Relaxed structures: Hf3CN2

Biaxial strain was applied to Hf3CN2 in the (100) plane. Positive strain is tensile. Indices refer to the conventional cell of the ordered crystal (P2/m). On the cubic axes of the simpler crystal in which C and N aren't told apart, (100) is of the type {211}. The atoms and the rest of the lattice relaxed, so that the only stress is the imposed one.

Hf3CN2 (P2/m), +1% biaxial strain in the (100) plane, relaxed in r2SCAN (VASP):
{"group": "P2/m", "cell": {"a": 5.551, "b": 3.25, "c": 7.964, "beta": 90.05}, "sites": [["C", "2m", 0.168, 0, 0.1696], ["Hf", "1b", 0, 0.5, 0], ["Hf", "1d", 0.5, 0, 0], ["Hf", "2m", 0.1641, 0, 0.6684], ["Hf", "2n", 0.3307, 0.5, 0.3303], ["N", "1f", 0, 0.5, 0.5], ["N", "1g", 0.5, 0, 0.5], ["N", "2n", 0.3345, 0.5, 0.8306]]}

Hf3CN2 (P2/m), +1% biaxial strain in the (100) plane, relaxed in PBEsol (VASP):
{"group": "P2/m", "cell": {"a": 5.521, "b": 3.234, "c": 7.923, "beta": 90.11}, "sites": [["C", "2m", 0.1678, 0, 0.1693], ["Hf", "1b", 0, 0.5, 0], ["Hf", "1d", 0.5, 0, 0], ["Hf", "2m", 0.1648, 0, 0.6679], ["Hf", "2n", 0.3316, 0.5, 0.3312], ["N", "1f", 0, 0.5, 0.5], ["N", "1g", 0.5, 0, 0.5], ["N", "2n", 0.3342, 0.5, 0.8312]]}

Hf3CN2 (P2/m), +2% biaxial strain in the (100) plane, relaxed in r2SCAN (VASP):
{"group": "P2/m", "cell": {"a": 5.521, "b": 3.282, "c": 8.043, "beta": 90.11}, "sites": [["C", "2m", 0.1679, 0, 0.1698], ["Hf", "1b", 0, 0.5, 0], ["Hf", "1d", 0.5, 0, 0], ["Hf", "2m", 0.1646, 0, 0.6684], ["Hf", "2n", 0.3306, 0.5, 0.3297], ["N", "1f", 0, 0.5, 0.5], ["N", "1g", 0.5, 0, 0.5], ["N", "2n", 0.3344, 0.5, 0.8306]]}

Hf3CN2 (P2/m), +2% biaxial strain in the (100) plane, relaxed in PBEsol (VASP):
{"group": "P2/m", "cell": {"a": 5.49, "b": 3.266, "c": 8.001, "beta": 90.24}, "sites": [["C", "2m", 0.1677, 0, 0.1694], ["Hf", "1b", 0, 0.5, 0], ["Hf", "1d", 0.5, 0, 0], ["Hf", "2m", 0.1652, 0, 0.6679], ["Hf", "2n", 0.3315, 0.5, 0.3307], ["N", "1f", 0, 0.5, 0.5], ["N", "1g", 0.5, 0, 0.5], ["N", "2n", 0.3342, 0.5, 0.8313]]}

Hf3CN2 (P2/m), +3% biaxial strain in the (100) plane, relaxed in r2SCAN (VASP):
{"group": "P2/m", "cell": {"a": 5.492, "b": 3.315, "c": 8.122, "beta": 90.15}, "sites": [["C", "2m", 0.1678, 0, 0.17], ["Hf", "1b", 0, 0.5, 0], ["Hf", "1d", 0.5, 0, 0], ["Hf", "2m", 0.1651, 0, 0.6684], ["Hf", "2n", 0.3303, 0.5, 0.3291], ["N", "1f", 0, 0.5, 0.5], ["N", "1g", 0.5, 0, 0.5], ["N", "2n", 0.3343, 0.5, 0.8307]]}

Hf3CN2 (P2/m), +3% biaxial strain in the (100) plane, relaxed in PBEsol (VASP):
{"group": "P2/m", "cell": {"a": 5.459, "b": 3.298, "c": 8.08, "beta": 90.34}, "sites": [["C", "2m", 0.1677, 0, 0.1696], ["Hf", "1b", 0, 0.5, 0], ["Hf", "1d", 0.5, 0, 0], ["Hf", "2m", 0.1657, 0, 0.6679], ["Hf", "2n", 0.3313, 0.5, 0.3301], ["N", "1f", 0, 0.5, 0.5], ["N", "1g", 0.5, 0, 0.5], ["N", "2n", 0.3341, 0.5, 0.8315]]}

Hf3CN2 (P2/m), +3% biaxial strain in the (100) plane, other dimensions held, relaxed in r2SCAN (VASP):
{"group": "P2/m", "cell": {"a": 5.581, "b": 3.315, "c": 8.122, "beta": 90.04}, "sites": [["C", "2m", 0.1679, 0, 0.8301], ["Hf", "1b", 0, 0.5, 0], ["Hf", "1d", 0.5, 0, 0], ["Hf", "2m", 0.1644, 0, 0.3314], ["Hf", "2n", 0.33, 0.5, 0.671], ["N", "1f", 0, 0.5, 0.5], ["N", "1g", 0.5, 0, 0.5], ["N", "2n", 0.3345, 0.5, 0.1698]]}

Hf3CN2 (P2/m), +3% biaxial strain in the (100) plane, other dimensions held, relaxed in PBEsol (VASP):
{"group": "P2/m", "cell": {"a": 5.553, "b": 3.298, "c": 8.08, "beta": 90.03}, "sites": [["C", "2m", 0.1677, 0, 0.8305], ["Hf", "1b", 0, 0.5, 0], ["Hf", "1d", 0.5, 0, 0], ["Hf", "2m", 0.1651, 0, 0.3319], ["Hf", "2n", 0.3309, 0.5, 0.67], ["N", "1f", 0, 0.5, 0.5], ["N", "1g", 0.5, 0, 0.5], ["N", "2n", 0.3343, 0.5, 0.1689]]}
